Tetragonal CeCaSbO from first principles

This crystal was derived from CeZnSbO (P4/nmm) by replacing Zn by Ca.

Method
PBEsol: plane-wave DFT (VASP), gave the structure
PET-OMat-S: machine-learned potential, relaxed for itself

Computing times, on virtual CPUs of a shared server
Method | k-points | Work | Runs | Total CPU time
PBEsol (VASP) | 9×9×4 | 4 cells of 8 atoms, relaxed, some with phonons | 44 | 14 h
HSE06 (VASP) | 5×5×2 | 2 cells of 8 atoms, fixed geometry | 2 | 15 h
PET-OMat-S | n/a | 4 cells of 8 atoms, relaxed, some with phonons and elastic constants | 52 | 0.3 min
This crystal was computed as one of a series. A total includes any relaxation, mostly from another method's geometry, and further runs for band edges, spin states, other properties or references, whose cells and meshes can differ.

The spins were started parallel, and another order may lie lower.

Structure
The crystal is tetragonal, P4/nmm (No. 129, origin choice 1), with a = 4.371 Å, c = 9.563 Å. Its sites are O 2b (0, 0, 1/2); Ca 2a (0, 0, 0); Sb 2c (1/2, 0, 0.222); Ce 2c (0, 1/2, 0.398).

Properties
Property | PBEsol | PET-OMat-S
Formation energy (eV/atom) | −1.792 | n/a
Spin moment per atom (μB) | 0.25 | n/a
Volume per atom (Å³) | 22.84 | 24.31
Bulk modulus (GPa) | n/a | 36
Highest TO phonon at Γ (cm⁻¹) | 330 | 309

It has no band gap in PBEsol.

Stability
At 0 K, PBEsol finds no imaginary vibration at the zone centre.